Relaxed structures: IrCoCuAl3

In IrCoCuAl3, one Al atom in 12 (next to 4 Cu and 4 Ir) was replaced by Si, Ga or Cd. All runs used one cell of 24 atoms, in which the atoms and the lattice relaxed.

Si substituting for Al (next to 4 Cu and 4 Ir) in IrCoCuAl3 (P4mm), 1 in 12, spin-polarized, relaxed in r2SCAN (VASP):
{"group": "I4mm", "cell": {"a": 5.849, "c": 17.579}, "sites": [["Al", "2a", 0, 0, 0.0067], ["Al", "2a", 0, 0, 0.159], ["Al", "2a", 0, 0, 0.5094], ["Al", "2a", 0, 0, 0.6634], ["Al", "2a", 0, 0, 0.8304], ["Al", "4b", 0, 0.5, 0.0077], ["Al", "4b", 0, 0.5, 0.1618], ["Al", "4b", 0, 0.5, 0.3307], ["Co", "8c", 0.2499, 0.2499, 0.5852], ["Cu", "8c", 0.2424, 0.2424, 0.2473], ["Ir", "8c", 0.2475, 0.2475, 0.4166], ["Si", "2a", 0, 0, 0.3341]]}

Si substituting for Al (next to 4 Cu and 4 Ir) in IrCoCuAl3 (P4mm), 1 in 12, spin-polarized, relaxed in PBEsol (VASP):
{"group": "I4mm", "cell": {"a": 5.819, "c": 17.672}, "sites": [["Al", "2a", 0, 0, 0.0067], ["Al", "2a", 0, 0, 0.1584], ["Al", "2a", 0, 0, 0.5093], ["Al", "2a", 0, 0, 0.6636], ["Al", "2a", 0, 0, 0.8302], ["Al", "4b", 0, 0.5, 0.0076], ["Al", "4b", 0, 0.5, 0.1616], ["Al", "4b", 0, 0.5, 0.3307], ["Co", "8c", 0.2496, 0.2496, 0.5852], ["Cu", "8c", 0.2415, 0.2415, 0.2473], ["Ir", "8c", 0.2477, 0.2477, 0.4169], ["Si", "2a", 0, 0, 0.3348]]}

Ga substituting for Al (next to 4 Cu and 4 Ir) in IrCoCuAl3 (P4mm), 1 in 12, spin-polarized, relaxed in r2SCAN (VASP):
{"group": "I4mm", "cell": {"a": 5.848, "c": 17.719}, "sites": [["Al", "2a", 0, 0, 0.0066], ["Al", "2a", 0, 0, 0.1607], ["Al", "2a", 0, 0, 0.508], ["Al", "2a", 0, 0, 0.6601], ["Al", "2a", 0, 0, 0.834], ["Al", "4b", 0, 0.5, 0.0076], ["Al", "4b", 0, 0.5, 0.1609], ["Al", "4b", 0, 0.5, 0.333], ["Co", "8c", 0.2494, 0.2494, 0.0854], ["Cu", "8c", 0.2459, 0.2459, 0.7455], ["Ga", "2a", 0, 0, 0.3275], ["Ir", "8c", 0.2491, 0.2491, 0.4192]]}

Ga substituting for Al (next to 4 Cu and 4 Ir) in IrCoCuAl3 (P4mm), 1 in 12, spin-polarized, relaxed in PBEsol (VASP):
{"group": "I4mm", "cell": {"a": 5.825, "c": 17.768}, "sites": [["Al", "2a", 0, 0, 0.0064], ["Al", "2a", 0, 0, 0.1608], ["Al", "2a", 0, 0, 0.5079], ["Al", "2a", 0, 0, 0.6602], ["Al", "2a", 0, 0, 0.8337], ["Al", "4b", 0, 0.5, 0.0075], ["Al", "4b", 0, 0.5, 0.1611], ["Al", "4b", 0, 0.5, 0.3328], ["Co", "8c", 0.2494, 0.2494, 0.0853], ["Cu", "8c", 0.2461, 0.2461, 0.7455], ["Ga", "2a", 0, 0, 0.3277], ["Ir", "8c", 0.2491, 0.2491, 0.4193]]}

Cd substituting for Al (next to 4 Cu and 4 Ir) in IrCoCuAl3 (P4mm), 1 in 12, spin-polarized, relaxed in r2SCAN (VASP):
{"group": "I4mm", "cell": {"a": 5.855, "c": 18.064}, "sites": [["Al", "2a", 0, 0, 0.007], ["Al", "2a", 0, 0, 0.1604], ["Al", "2a", 0, 0, 0.5069], ["Al", "2a", 0, 0, 0.6543], ["Al", "2a", 0, 0, 0.8392], ["Al", "4b", 0, 0.5, 0.0083], ["Al", "4b", 0, 0.5, 0.1599], ["Al", "4b", 0, 0.5, 0.3365], ["Cd", "2a", 0, 0, 0.3189], ["Co", "8c", 0.2484, 0.2484, 0.0855], ["Cu", "8c", 0.2299, 0.2299, 0.7422], ["Ir", "8c", 0.2493, 0.2493, 0.9233]]}

Cd substituting for Al (next to 4 Cu and 4 Ir) in IrCoCuAl3 (P4mm), 1 in 12, spin-polarized, relaxed in PBEsol (VASP):
{"group": "I4mm", "cell": {"a": 5.829, "c": 18.104}, "sites": [["Al", "2a", 0, 0, 0.0068], ["Al", "2a", 0, 0, 0.1612], ["Al", "2a", 0, 0, 0.5069], ["Al", "2a", 0, 0, 0.6544], ["Al", "2a", 0, 0, 0.839], ["Al", "4b", 0, 0.5, 0.0082], ["Al", "4b", 0, 0.5, 0.1601], ["Al", "4b", 0, 0.5, 0.336], ["Cd", "2a", 0, 0, 0.319], ["Co", "8c", 0.248, 0.248, 0.0854], ["Cu", "8c", 0.2297, 0.2297, 0.7424], ["Ir", "8c", 0.2498, 0.2498, 0.9233]]}
